Relaxed structures: NbWMo

In NbWMo, every W atom was replaced by V or Ru. Each began in the structure of NbWMo, and the atoms and the lattice relaxed within its symmetry.

NbWMo (P3m1), relaxed in LDA (GPAW):
{"group": "P3m1", "cell": {"a": 4.453, "c": 2.742}, "sites": [["Mo", "1c", "2/3", "1/3", 0.6707], ["Nb", "1a", 0, 0, 0.001], ["W", "1b", "1/3", "2/3", 0.3452]]}

NbWMo (P3m1), relaxed in MS-PBEl (VASP):
{"group": "P3m1", "cell": {"a": 4.508, "c": 2.774}, "sites": [["Mo", "1c", "2/3", "1/3", 0.67], ["Nb", "1a", 0, 0, 0.0003], ["W", "1b", "1/3", "2/3", 0.3467]]}

NbWMo (P3m1), relaxed in r2SCAN+SOC (our DFT code):
{"group": "P3m1", "cell": {"a": 4.521, "c": 2.778}, "sites": [["Mo", "1c", "2/3", "1/3", 0.6702], ["Nb", "1a", 0, 0, 0.9994], ["W", "1b", "1/3", "2/3", 0.3474]]}

NbWMo (P3m1), relaxed in HSE06 (our DFT code):
{"group": "P3m1", "cell": {"a": 4.501, "c": 2.768}, "sites": [["Mo", "1c", "2/3", "1/3", 0.6705], ["Nb", "1a", 0, 0, 0.9986], ["W", "1b", "1/3", "2/3", 0.348]]}

NbWMo (P3m1), relaxed in rev-vdW-DF2 (CP2K):
{"group": "P3m1", "cell": {"a": 4.53, "c": 2.781}, "sites": [["Mo", "1c", "2/3", "1/3", 0.6705], ["Nb", "1a", 0, 0, 0.0002], ["W", "1b", "1/3", "2/3", 0.3463]]}

NbVMo (P3m1), relaxed in PBEsol (our DFT code):
{"group": "P3m1", "cell": {"a": 4.363, "c": 2.772}, "sites": [["Mo", "1c", "2/3", "1/3", 0.6713], ["Nb", "1a", 0, 0, 0.997], ["V", "1b", "1/3", "2/3", 0.3487]]}

NbVMo (P3m1), relaxed in LDA (GPAW):
{"group": "P3m1", "cell": {"a": 4.338, "c": 2.733}, "sites": [["Mo", "1c", "2/3", "1/3", 0.6722], ["Nb", "1a", 0, 0, 0.9976], ["V", "1b", "1/3", "2/3", 0.3472]]}

NbVMo (P3m1), relaxed in MS-PBEl (VASP):
{"group": "P3m1", "cell": {"a": 4.391, "c": 2.8}, "sites": [["Mo", "1c", "2/3", "1/3", 0.6695], ["Nb", "1a", 0, 0, 0.9976], ["V", "1b", "1/3", "2/3", 0.35]]}

NbVMo (P3m1), relaxed in r2SCAN+SOC (our DFT code):
{"group": "P3m1", "cell": {"a": 4.378, "c": 2.822}, "sites": [["Mo", "1c", "2/3", "1/3", 0.6694], ["Nb", "1a", 0, 0, 0.994], ["V", "1b", "1/3", "2/3", 0.3535]]}

NbVMo (P3m1), relaxed in HSE06 (our DFT code):
{"group": "P3m1", "cell": {"a": 4.312, "c": 2.873}, "sites": [["Mo", "1c", "2/3", "1/3", 0.6645], ["Nb", "1a", 0, 0, 0.9955], ["V", "1b", "1/3", "2/3", 0.3571]]}

NbVMo (P3m1), relaxed in rev-vdW-DF2 (CP2K):
{"group": "P3m1", "cell": {"a": 4.403, "c": 2.8}, "sites": [["Mo", "1c", "2/3", "1/3", 0.6699], ["Nb", "1a", 0, 0, 0.9981], ["V", "1b", "1/3", "2/3", 0.349]]}

NbRuMo (P3m1), relaxed in r2SCAN (our DFT code):
{"group": "P3m1", "cell": {"a": 4.42, "c": 2.78}, "sites": [["Mo", "1c", "2/3", "1/3", 0.6834], ["Nb", "1a", 0, 0, 0.998], ["Ru", "1b", "1/3", "2/3", 0.3357]]}

NbRuMo (P3m1), relaxed in LDA (GPAW):
{"group": "P3m1", "cell": {"a": 4.36, "c": 2.734}, "sites": [["Mo", "1c", "2/3", "1/3", 0.6876], ["Nb", "1a", 0, 0, 0.9974], ["Ru", "1b", "1/3", "2/3", 0.332]]}

NbRuMo (P3m1), relaxed in MS-PBEl (VASP):
{"group": "P3m1", "cell": {"a": 4.417, "c": 2.772}, "sites": [["Mo", "1c", "2/3", "1/3", 0.6835], ["Nb", "1a", 0, 0, 0.9978], ["Ru", "1b", "1/3", "2/3", 0.3357]]}

NbRuMo (P3m1), relaxed in r2SCAN+SOC (our DFT code):
{"group": "P3m1", "cell": {"a": 4.421, "c": 2.78}, "sites": [["Mo", "1c", "2/3", "1/3", 0.6829], ["Nb", "1a", 0, 0, 0.9979], ["Ru", "1b", "1/3", "2/3", 0.3362]]}
